Computed properties of Be2Hg6S5Se3 (P3m1)

Be2Hg6S5Se3 was built from Mg2Zn6S5Se3 (P3m1; itself made from ZnS by substitution) by replacing Zn by Hg, then replacing Mg by Be.

r2SCAN: meta-GGA DFT (VASP), gave the structure
HSE06: hybrid DFT (VASP), at the r2SCAN geometry
PBEsol: plane-wave DFT (VASP), relaxed for itself

Computing times, on virtual CPUs of a shared Intel Xeon server
Method | k-points | One run
r2SCAN (VASP) | 7×7×1 | 4.1 min on 4 CPUs
PBEsol (VASP) | 7×7×1 | 4.4 min on 1 CPU
HSE06 (VASP) | 4×4×1 | 5.6 min on 16 CPUs
One run is the wall time to compute the 16-atom cell from scratch, at fixed geometry with those k-points, plus any analysis of its bands, orbitals and charges, which differs between methods.

A machine-learned potential finds that this structure, once disturbed, distorts and gains at least 25 meV per atom. Spin-orbit coupling is left out of the properties listed below, though the crystal holds Hg. The formation energy's elemental references include the S8 molecule.

Trigonal, P3m1 (No. 156), with a = 4.048 Å, c = 27.305 Å
Be 1b (1/3, 2/3, 0.1414), 1b (1/3, 2/3, 0.3678)
S 1b (1/3, 2/3, 0.2163), 1c (2/3, 1/3, 0.3469), 1b (1/3, 2/3, 0.8426), 1b (1/3, 2/3, 0.4423), 1c (2/3, 1/3, 0.7121)
Hg 1b (1/3, 2/3, 0.7508), 1a (0, 0, 0.0225), 1c (2/3, 1/3, 0.8811), 1c (2/3, 1/3, 0.2550), 1a (0, 0, 0.4802), 1c (2/3, 1/3, 0.6211)
Se 1a (0, 0, 0.5756), 1c (2/3, 1/3, 0.9767), 1a (0, 0, 0.1180)

At 0 K, the machine-learned potential PET-OMat-S+D3(BJ) finds a vibration that is very soft or unstable.

Method | Band gap (eV) | Formation energy (eV/atom) | Volume per atom (Å³)
r2SCAN | 0.00 | −0.334 | 24.22
HSE06 | 0.37 | n/a | n/a
PBEsol | 0.00 | −0.284 | 23.68

It has no band gap in r2SCAN. VdW-DF2 in the program VASP disagrees on the volume per atom, giving 27.17 Å³.